Relaxed structures: MgZn7S5Te3

In MgZn7S5Te3, one S atom in 10 (site 4 of 5) was replaced by As or Bi. All runs used one cell of 32 atoms, in which the atoms and the lattice relaxed.

MgZn7S5Te3 (Cm), relaxed in r2SCAN:
{"group": "Cm", "cell": {"a": 27.268, "b": 4.04, "c": 6.961, "beta": 104.67}, "sites": [["Mg", "2a", 0.3723, 0, 0.7348], ["S", "2a", 0.0299, 0.5, 0.185], ["S", "2a", 0.0332, 0, 0.7072], ["S", "2a", 0.1522, 0, 0.1592], ["S", "2a", 0.2787, 0, 0.608], ["S", "2a", 0.4099, 0.5, 0.9117], ["Te", "2a", 0.1532, 0.5, 0.6465], ["Te", "2a", 0.2805, 0.5, 0.1139], ["Te", "2a", 0.4134, 0, 0.4157], ["Zn", "2a", 0.0003, 0, 0.9977], ["Zn", "2a", 0.0118, 0.5, 0.511], ["Zn", "2a", 0.1187, 0.5, 0.2595], ["Zn", "2a", 0.1217, 0, 0.8152], ["Zn", "2a", 0.2422, 0, 0.2613], ["Zn", "2a", 0.2512, 0.5, 0.7277], ["Zn", "2a", 0.3804, 0.5, 0.1956]]}

MgZn7S5Te3 (Cm), relaxed in PBEsol:
{"group": "Cm", "cell": {"a": 27.094, "b": 4.012, "c": 6.912, "beta": 104.6}, "sites": [["Mg", "2a", 0.3718, 0, 0.7359], ["S", "2a", 0.03, 0.5, 0.1854], ["S", "2a", 0.0332, 0, 0.7073], ["S", "2a", 0.1523, 0, 0.1599], ["S", "2a", 0.278, 0, 0.6057], ["S", "2a", 0.4104, 0.5, 0.9128], ["Te", "2a", 0.153, 0.5, 0.6465], ["Te", "2a", 0.2808, 0.5, 0.1126], ["Te", "2a", 0.4137, 0, 0.4169], ["Zn", "2a", 0.0006, 0, 0.9983], ["Zn", "2a", 0.0122, 0.5, 0.5116], ["Zn", "2a", 0.1187, 0.5, 0.2594], ["Zn", "2a", 0.1217, 0, 0.8161], ["Zn", "2a", 0.2421, 0, 0.2595], ["Zn", "2a", 0.251, 0.5, 0.7263], ["Zn", "2a", 0.3806, 0.5, 0.1959]]}

MgZn7S5Te3 (Cm), relaxed in r2SCAN+rVV10:
{"group": "Cm", "cell": {"a": 27.16, "b": 4.023, "c": 6.928, "beta": 104.64}, "sites": [["Mg", "2a", 0.3722, 0, 0.7353], ["S", "2a", 0.0299, 0.5, 0.1846], ["S", "2a", 0.0332, 0, 0.7071], ["S", "2a", 0.1522, 0, 0.1595], ["S", "2a", 0.2787, 0, 0.6077], ["S", "2a", 0.4099, 0.5, 0.9118], ["Te", "2a", 0.1532, 0.5, 0.6461], ["Te", "2a", 0.2805, 0.5, 0.1139], ["Te", "2a", 0.4136, 0, 0.4166], ["Zn", "2a", 0.0003, 0, 0.9976], ["Zn", "2a", 0.0121, 0.5, 0.511], ["Zn", "2a", 0.1186, 0.5, 0.2589], ["Zn", "2a", 0.1218, 0, 0.8153], ["Zn", "2a", 0.2421, 0, 0.2611], ["Zn", "2a", 0.2513, 0.5, 0.7274], ["Zn", "2a", 0.3803, 0.5, 0.1961]]}

As substituting for S (site 4 of 5) in MgZn7S5Te3 (Cm), 1 in 10, relaxed in r2SCAN:
32
Lattice="-1.8053 3.9634 6.8337 1.8056 3.9635 -6.8336 -13.7687 1.9813 -0.0002" pbc="T T T"
Zn -11.963 5.943 -6.808
Zn -1.839 3.962 -5.668
As 0.378 3.965 -4.877
Zn -5.613 5.952 -4.934
Te -3.081 5.94 -4.419
S -6.599 3.963 -4.108
Zn 0.572 5.925 -3.48
Te -10.639 3.932 -2.825
Zn -2.767 1.972 -1.799
Zn -6.157 3.975 -1.78
Zn -2.76 5.955 -1.795
S -0.486 1.974 -1.306
Zn -10.131 5.941 -1.295
S -0.482 5.953 -1.305
S -3.894 3.967 -1.082
Te -7.489 1.982 -0.721
Te -7.551 5.946 -0.737
Zn -0.046 3.965 -0.024
S -11.401 1.974 0.589
S -11.471 5.951 0.591
Zn -3.632 3.963 1.246
Mg -10.777 3.964 1.835
Zn -7.422 5.939 1.885
Mg -10.746 7.924 1.851
S -1.434 3.964 1.98
Te -4.894 5.949 2.407
S -8.443 3.965 2.694
Zn -1.235 5.968 3.353
Te -12.445 3.992 4.012
Zn -8.002 3.953 5.006
Zn -11.848 5.946 5.578
S -5.758 3.96 5.684

As substituting for S (site 4 of 5) in MgZn7S5Te3 (Cm), 1 in 10, relaxed in PBEsol:
32
Lattice="-1.7915 3.9302 6.7929 1.792 3.9301 -6.7927 -13.6853 1.9642 -0.0058" pbc="T T T"
Zn -11.888 5.892 -6.781
Zn -1.83 3.929 -5.65
Zn -5.573 5.902 -4.894
As 0.378 3.932 -4.849
Te -3.055 5.886 -4.392
S -6.547 3.929 -4.069
Zn 0.555 5.883 -3.457
Te -10.587 3.895 -2.824
Zn -2.753 1.956 -1.79
Zn -6.117 3.943 -1.76
Zn -2.742 5.904 -1.785
S -0.484 1.955 -1.297
Zn -10.075 5.891 -1.299
S -0.478 5.905 -1.296
S -3.869 3.934 -1.078
Te -7.443 1.965 -0.706
Te -7.516 5.895 -0.726
Zn -0.048 3.931 -0.023
S -11.343 1.955 0.567
S -11.415 5.902 0.57
Zn -3.608 3.93 1.233
Mg -10.703 3.93 1.813
Mg -10.666 7.856 1.833
Zn -7.371 5.889 1.88
S -1.422 3.931 1.968
Te -4.855 5.903 2.392
S -8.383 3.932 2.686
Zn -1.241 5.909 3.336
Te -12.378 3.964 3.974
Zn -7.955 3.916 4.98
Zn -11.764 5.898 5.54
S -5.723 3.926 5.639

As substituting for S (site 4 of 5) in MgZn7S5Te3 (Cm), 1 in 10, relaxed in r2SCAN+rVV10:
32
Lattice="-1.7963 3.9429 6.806 1.797 3.9428 -6.8057 -13.7157 1.9703 -0.004" pbc="T T T"
Zn -11.912 5.91 -6.786
Zn -1.833 3.944 -5.648
As 0.378 3.942 -4.859
Zn -5.592 5.92 -4.911
Te -3.07 5.908 -4.399
S -6.576 3.941 -4.089
Zn 0.566 5.895 -3.466
Te -10.605 3.912 -2.825
Zn -2.756 1.96 -1.79
Zn -6.128 3.955 -1.773
Zn -2.746 5.926 -1.785
S -0.483 1.961 -1.3
Zn -10.094 5.911 -1.298
S -0.476 5.923 -1.299
S -3.877 3.947 -1.079
Te -7.457 1.972 -0.716
Te -7.526 5.912 -0.734
Zn -0.045 3.944 -0.021
S -11.356 1.962 0.581
S -11.43 5.92 0.583
Zn -3.62 3.943 1.24
Mg -10.733 3.943 1.823
Mg -10.699 7.882 1.84
Zn -7.393 5.907 1.878
S -1.428 3.942 1.971
Te -4.874 5.921 2.398
S -8.414 3.944 2.683
Zn -1.238 5.931 3.339
Te -12.398 3.977 3.989
Zn -7.972 3.929 4.985
Zn -11.792 5.921 5.553
S -5.736 3.938 5.657

Bi substituting for S (site 4 of 5) in MgZn7S5Te3 (Cm), 1 in 10, spin-polarized, relaxed in r2SCAN:
32
Lattice="-1.7755 4.0894 6.8397 1.8463 4.0745 -6.8122 -13.6811 1.9199 0.0359" pbc="T T T"
Zn -5.507 6.037 -4.942
Bi 0.423 4.116 -4.714
Te -2.945 6.012 -4.395
S -6.497 4.009 -4.134
Te -10.558 4.051 -2.825
Zn -6.093 4.043 -1.779
Zn -2.689 6.064 -1.752
Zn -2.777 1.986 -1.748
Zn -10.033 6.077 -1.312
S -0.492 2.043 -1.216
S -0.419 6.157 -1.188
S -3.813 4.041 -1.055
Te -7.348 1.997 -0.758
Te -7.434 6.053 -0.757
Zn -13.577 1.948 -0.004
Zn -13.648 6.035 0.077
S -11.254 1.984 0.568
S -11.326 6.059 0.631
Zn -3.898 7.967 1.178
Zn -3.623 3.993 1.284
Mg -10.692 4.004 1.833
Mg -10.622 8.106 1.843
Zn -7.397 6.024 1.873
S -1.404 4.082 2.034
Te -4.88 5.966 2.461
S -8.352 3.984 2.662
Zn -1.145 2.215 3.529
Zn -1.251 5.932 3.503
Te -12.269 4.107 4.079
Zn -7.989 3.999 4.996
Zn -11.678 6.135 5.528
S -5.705 4.003 5.682

Bi substituting for S (site 4 of 5) in MgZn7S5Te3 (Cm), 1 in 10, spin-polarized, relaxed in PBEsol (doubtful):
32
Lattice="-1.7921 4.008 6.8031 1.8013 4.0073 -6.8001 -13.6963 1.9884 0.0013" pbc="T T T"
Zn -2.092 3.983 -5.7
Zn -5.593 6.016 -4.905
Bi 0.358 4.011 -4.809
Te -3.066 6.008 -4.387
S -6.538 4.001 -4.096
Te -10.556 3.96 -2.816
Zn -2.797 1.989 -1.785
Zn -6.124 4.027 -1.765
Zn -2.768 6.013 -1.776
Zn -10.07 5.998 -1.337
S -0.509 1.99 -1.238
S -0.49 6.029 -1.234
S -3.853 4.011 -1.064
Te -7.498 6.002 -0.755
Te -7.354 1.999 -0.718
Zn -0.011 4.014 0.007
S -11.26 1.982 0.528
S -11.403 6.013 0.562
Zn -3.666 3.998 1.265
Mg -10.729 3.999 1.786
Mg -10.659 8.001 1.817
Zn -7.41 5.99 1.862
S -1.444 4.006 1.998
Te -4.894 5.984 2.403
S -8.413 3.999 2.645
Zn -1.18 2.166 3.494
Zn -1.201 5.842 3.491
Te -12.337 4.052 4.007
Zn -8.011 3.974 4.949
Zn -11.654 6.019 5.506
S -5.758 3.989 5.603
Zn -15.324 5.997 6.724

Bi substituting for S (site 4 of 5) in MgZn7S5Te3 (Cm), 1 in 10, spin-polarized, relaxed in r2SCAN+rVV10:
32
Lattice="-1.7678 4.0718 6.8094 1.8409 4.0531 -6.779 -13.6251 1.9065 0.0381" pbc="T T T"
Zn -5.482 6.005 -4.912
Bi 0.425 4.094 -4.689
Te -2.932 5.973 -4.368
S -6.471 3.987 -4.11
Te -10.524 4.037 -2.822
Zn -6.061 4.026 -1.769
Zn -2.767 1.97 -1.731
Zn -2.674 6.034 -1.738
Zn -9.989 6.049 -1.307
S -0.489 2.032 -1.203
S -0.412 6.129 -1.174
S -3.794 4.021 -1.05
Te -7.311 1.988 -0.751
Te -7.403 6.022 -0.749
Zn -13.511 1.931 0.003
Zn -13.592 6 0.08
S -11.201 1.973 0.559
S -11.279 6.029 0.629
Zn -3.877 7.92 1.177
Zn -3.614 3.967 1.281
Mg -10.647 3.982 1.822
Mg -10.573 8.064 1.834
Zn -7.37 5.993 1.871
S -1.4 4.06 2.023
Te -4.862 5.931 2.459
S -8.321 3.962 2.653
Zn -1.144 2.208 3.518
Zn -1.258 5.897 3.492
Te -12.219 4.094 4.056
Zn -7.954 3.979 4.976
Zn -11.618 6.116 5.497
S -5.681 3.982 5.656
